Relaxed structures: BaCd2Sb2

The outermost plane of Ba on both faces of a (10-11) film of BaCd2Sb2 was replaced by Ca, Sr or Eu. The film has 10 atoms in its cell. They relaxed, at the in-plane lattice that an earlier step gave it.

A (10-11) film of BaCd2Sb2, about 7 Å thick (on the ordered crystal's own axes), relaxed in PBEsol (VASP):
10
Lattice="4.7773 0 0 -2.3886 9.0011 0 0 0 18.8783" pbc="T T F"
Sb 2.389 8.424 7.195
Cd 0 6.99 7.287
Ba 2.389 1.84 7.565
Sb 0 4.283 7.85
Cd 2.389 5.547 8.914
Cd 0 0.156 9.964
Sb 2.389 1.42 11.028
Ba 0 3.863 11.313
Cd 0 7.714 11.591
Sb 2.389 6.28 11.684

A (10-11) film of BaCd2Sb2, about 7 Å thick (on the ordered crystal's own axes), with Ca for the outermost Ba, relaxed in PBEsol (VASP):
10
Lattice="4.7773 0 0 -2.3886 9.0011 0 0 0 17.4873" pbc="T T F"
Sb 2.389 8.569 6.595
Cd 0 7.008 6.743
Sb 0 4.153 7.02
Ca 2.389 1.807 7.259
Cd 2.389 5.421 8.145
Cd 0 0.282 9.342
Ca 0 3.896 10.228
Sb 2.389 1.549 10.467
Cd 0 7.696 10.744
Sb 2.389 6.135 10.892

A (10-11) film of BaCd2Sb2, about 7 Å thick (on the ordered crystal's own axes), with Sr for the outermost Ba, relaxed in PBEsol (VASP):
10
Lattice="4.7773 0 0 -2.3886 9.0011 0 0 0 17.4873" pbc="T T F"
Cd 0 7.013 6.65
Sb 2.389 8.513 6.56
Sb 0 4.234 7.043
Sr 2.389 1.83 7.091
Cd 2.389 5.494 8.16
Cd 0 0.209 9.327
Sb 2.389 1.469 10.444
Sr 0 3.873 10.396
Cd 0 7.691 10.838
Sb 2.389 6.191 10.928

A (10-11) film of BaCd2Sb2, about 7 Å thick (on the ordered crystal's own axes), with Eu for the outermost Ba, spin-polarized, relaxed in PBEsol (VASP):
10
Lattice="4.7773 0 0 -2.3886 9.0011 0 0 0 17.4873" pbc="T T F"
Sb 2.389 8.533 6.637
Cd 0 6.992 6.825
Sb 0 4.128 6.994
Eu 2.389 1.77 7.209
Cd 2.389 5.35 8.119
Cd 0 0.353 9.369
Eu 0 3.933 10.279
Sb 2.389 1.575 10.493
Cd 0 7.712 10.662
Sb 2.389 6.171 10.85
